Relaxed structures: SnGe2Si5

In SnGe2Si5, a fraction x of the Ge atoms was replaced by C. Every composition used one cell of 8 atoms with 2 of these sites, and the atoms and the lattice relaxed.

SnGe2Si5 (P-42m), relaxed in r2SCAN (VASP):
{"group": "P-42m", "cell": {"a": 5.638, "c": 5.631}, "sites": [["Ge", "2e", 0, 0.5, 0], ["Si", "1b", 0.5, 0.5, 0.5], ["Si", "4n", 0.2616, 0.2616, 0.756], ["Sn", "1c", 0, 0, 0.5]]}

SnGe2Si5 (P-42m), relaxed in PBEsol (VASP):
{"group": "P-42m", "cell": {"a": 5.629, "c": 5.622}, "sites": [["Ge", "2e", 0, 0.5, 0], ["Si", "1b", 0.5, 0.5, 0.5], ["Si", "4n", 0.2618, 0.2618, 0.7561], ["Sn", "1c", 0, 0, 0.5]]}

SnGe2Si5 (P-42m), relaxed in LDA (GPAW):
{"group": "P-42m", "cell": {"a": 5.595, "c": 5.588}, "sites": [["Ge", "2e", 0, 0.5, 0], ["Si", "1b", 0.5, 0.5, 0.5], ["Si", "4n", 0.2615, 0.2615, 0.7557], ["Sn", "1c", 0, 0, 0.5]]}

SnGe2Si5 (P-42m), relaxed in r2SCAN-L (VASP):
{"group": "P-42m", "cell": {"a": 5.638, "c": 5.627}, "sites": [["Ge", "2e", 0, 0.5, 0], ["Si", "1b", 0.5, 0.5, 0.5], ["Si", "4n", 0.262, 0.262, 0.7554], ["Sn", "1c", 0, 0, 0.5]]}

SnGeCSi5 (P222), relaxed in PBEsol (VASP):
{"group": "P222", "cell": {"a": 5.244, "b": 5.341, "c": 5.373}, "sites": [["C", "1d", 0, 0, 0.5], ["Ge", "1b", 0.5, 0, 0], ["Si", "1h", 0.5, 0.5, 0.5], ["Si", "4u", 0.2316, 0.2137, 0.7082], ["Sn", "1c", 0, 0.5, 0]]}

SnGeCSi5 (P222), relaxed in LDA (GPAW):
{"group": "P222", "cell": {"a": 5.213, "b": 5.306, "c": 5.346}, "sites": [["C", "1d", 0, 0, 0.5], ["Ge", "1b", 0.5, 0, 0], ["Si", "1h", 0.5, 0.5, 0.5], ["Si", "4u", 0.2311, 0.214, 0.7081], ["Sn", "1c", 0, 0.5, 0]]}

SnGeCSi5 (P222), relaxed in r2SCAN-L (VASP):
{"group": "P222", "cell": {"a": 5.269, "b": 5.355, "c": 5.388}, "sites": [["C", "1d", 0, 0, 0.5], ["Ge", "1b", 0.5, 0, 0], ["Si", "1h", 0.5, 0.5, 0.5], ["Si", "4u", 0.232, 0.2164, 0.7103], ["Sn", "1c", 0, 0.5, 0]]}

SnC2Si5 (P-42m), unstable to distortion according to a learned potential, relaxed in r2SCAN (VASP):
{"group": "P-42m", "cell": {"a": 4.487, "c": 6.147}, "sites": [["C", "2e", 0, 0.5, 0], ["Si", "1b", 0.5, 0.5, 0.5], ["Si", "4n", 0.2981, 0.2981, 0.8398], ["Sn", "1c", 0, 0, 0.5]]}

SnC2Si5 (P-42m), unstable to distortion according to a learned potential, relaxed in PBEsol (VASP):
{"group": "P-42m", "cell": {"a": 4.43, "c": 6.33}, "sites": [["C", "2e", 0, 0.5, 0], ["Si", "1b", 0.5, 0.5, 0.5], ["Si", "4n", 0.2972, 0.2972, 0.8401], ["Sn", "1c", 0, 0, 0.5]]}
